Relaxed structures: LiC6

In strained LiC6, one Li atom in 6 was replaced by Mg, Zn or Ag. All runs used one cell of 42 atoms, in which the atoms and the lattice normal to the strained plane relaxed.

LiC6 (P6/mmm), under -3% of biaxial strain in the (0001) plane, relaxed in PBEsol (GPAW) (doubtful):
{"group": "P6/mmm", "cell": {"a": 4.18, "c": 3.726}, "sites": [["C", "6k", 0, 0.3336, 0.5], ["Li", "1a", 0, 0, 0]]}

Mg substituting for Li in LiC6 (P6/mmm), under -3% of biaxial strain in the (0001) plane, 1 in 6, relaxed in PBEsol (GPAW) (doubtful):
{"group": "P6/mmm", "cell": {"a": 7.24, "c": 7.428}, "sites": [["C", "12o", 0.111, 0.5555, 0.2505], ["C", "12o", 0.1118, 0.2236, 0.2503], ["C", "12o", 0.2225, 0.4449, 0.251], ["Li", "1b", 0, 0, 0.5], ["Li", "2c", "1/3", "2/3", 0], ["Li", "2d", "1/3", "2/3", 0.5], ["Mg", "1a", 0, 0, 0]]}
